Relaxed structures: Ca2N

Hydrostatic pressure was applied to Ca2N. The atoms and the lattice relaxed at each pressure.

Ca2N (R-3m), at 1 GPa, relaxed in PBEsol (our DFT code):
{"group": "R-3m", "cell": {"a": 3.535, "c": 18.75}, "sites": [["Ca", "6c", 0, 0, 0.267], ["N", "3a", 0, 0, 0]]}

Ca2N (R-3m), at 1 GPa, relaxed in LDA (VASP):
{"group": "R-3m", "cell": {"a": 3.486, "c": 18.495}, "sites": [["Ca", "6c", 0, 0, 0.2665], ["N", "3a", 0, 0, 0]]}

Ca2N (R-3m), at 1 GPa, relaxed in PBE (SIESTA):
{"group": "R-3m", "cell": {"a": 3.574, "c": 18.755}, "sites": [["Ca", "6c", 0, 0, 0.2663], ["N", "3a", 0, 0, 0]]}

Ca2N (R-3m), at 2 GPa, relaxed in PBEsol (our DFT code):
{"group": "R-3m", "cell": {"a": 3.514, "c": 18.509}, "sites": [["Ca", "6c", 0, 0, 0.2662], ["N", "3a", 0, 0, 0]]}

Ca2N (R-3m), at 2 GPa, relaxed in LDA (VASP):
{"group": "R-3m", "cell": {"a": 3.467, "c": 18.273}, "sites": [["Ca", "6c", 0, 0, 0.2657], ["N", "3a", 0, 0, 0]]}

Ca2N (R-3m), at 2 GPa, relaxed in PBE (SIESTA):
{"group": "R-3m", "cell": {"a": 3.554, "c": 18.522}, "sites": [["Ca", "6c", 0, 0, 0.2655], ["N", "3a", 0, 0, 0]]}

Ca2N (R-3m), at 3 GPa, relaxed in PBEsol (our DFT code):
{"group": "R-3m", "cell": {"a": 3.494, "c": 18.296}, "sites": [["Ca", "6c", 0, 0, 0.2654], ["N", "3a", 0, 0, 0]]}

Ca2N (R-3m), at 3 GPa, relaxed in LDA (VASP):
{"group": "R-3m", "cell": {"a": 3.449, "c": 18.077}, "sites": [["Ca", "6c", 0, 0, 0.2649], ["N", "3a", 0, 0, 0]]}

Ca2N (R-3m), at 3 GPa, relaxed in PBE (SIESTA):
{"group": "R-3m", "cell": {"a": 3.536, "c": 18.316}, "sites": [["Ca", "6c", 0, 0, 0.2648], ["N", "3a", 0, 0, 0]]}
